Tetragonal V4FeIr5 from first principles

This crystal was derived from V4CrIr5 (P4/mmm) by replacing Cr by Mn, then replacing Mn by Fe.

How was it computed?
Structure relaxed by PBEsol in the program VASP. Relaxed separately: the machine-learned potential MACE-MPA-0.

Computing times, on virtual CPUs of a shared Intel Xeon server
Method | k-points | One run
PBEsol (VASP) | 12×12×2 | not given
rMS-RPBEl (VASP) | 12×12×2 | not given
TPSS (VASP) | 12×12×2 | not given
MACE-MPA-0 | n/a | under 1 s on 1 CPU
PBEsol+DMFT (w2dynamics) | 14×14×2 | 13 min on 16 CPUs
One run is the wall time to compute the 10-atom cell from scratch, at fixed geometry with those k-points, plus any analysis of its bands, orbitals and charges, which differs between methods. DMFT's k-points and times are for primitive cells, which can have fewer atoms, and one run covers its bands and all the iterations of its loop.

The anisotropy is the energy with the spins across an axis, as a mean over such directions, less that with them along it. Here that axis is the crystal's main axis of symmetry. It is the spin-orbit part alone, with no dipolar or shape energy, for a perfectly ordered crystal at 0 K, from the magnetic force theorem on a finer k-mesh than the one listed (in the first method, 24×24×4). In tests on 17 metals, PBEsol gave the measured sign for 16, but came within a factor of two for only 10. The spins were started parallel, and another order may lie lower. A review of the runs doubts the spin moment per atom and formation energy from LDA (Quantum ESPRESSO), as the run may have ended in a false, metastable or unconverged electronic or spin state.

Where are the atoms?
The crystal is tetragonal (P4/mmm). Its primitive cell in JSON:
{"lattice_angstrom": [[2.7001, 0.0, 0.0], [0.0, 2.7001, 0.0], [0.0, 0.0, 18.2451]], "species": ["V", "V", "V", "V", "Fe", "Ir", "Ir", "Ir", "Ir", "Ir"], "fractional": [[0.0, 0.0, 0.1979], [0.0, 0.0, 0.8021], [0.0, 0.0, 0.3994], [0.0, 0.0, 0.6006], [0.0, 0.0, 0.0], [0.5, 0.5, 0.5], [0.5, 0.5, 0.0982], [0.5, 0.5, 0.9018], [0.5, 0.5, 0.2988], [0.5, 0.5, 0.7012]]}

What does the calculation predict?
Method | Formation energy (eV/atom) | Spin moment per atom (μB) | Volume per atom (Å³) | Magnetocrystalline anisotropy (positive for an easy axis), in meV/atom
PBEsol | −0.412 | 0.22 | 13.30 | −0.173
MACE-MPA-0 | −0.414 | n/a | 13.80 | n/a

It has no band gap in PBEsol, and the states at the Fermi level are mainly V d and Ir d. LDA in the program Quantum ESPRESSO disagrees on the spin moment per atom, giving 0.00 μB. Dynamical mean-field theory (PBEsol+DMFT in w2dynamics; U = 6.6 eV and J = 0.82 eV on Fe d; U = 4.9 eV and J = 0.64 eV on V d) describes the paramagnet at 600 K. Such results depend on U and J. The paramagnet is a metal whose quasiparticles are damped, so its mass enhancement is rough. It has a mass enhancement of 1.9 and unscreened d moments of up to 1.7 μB.

What is known of its stability?
At 0 K, MACE-MPA-0 finds no imaginary vibration at the zone centre.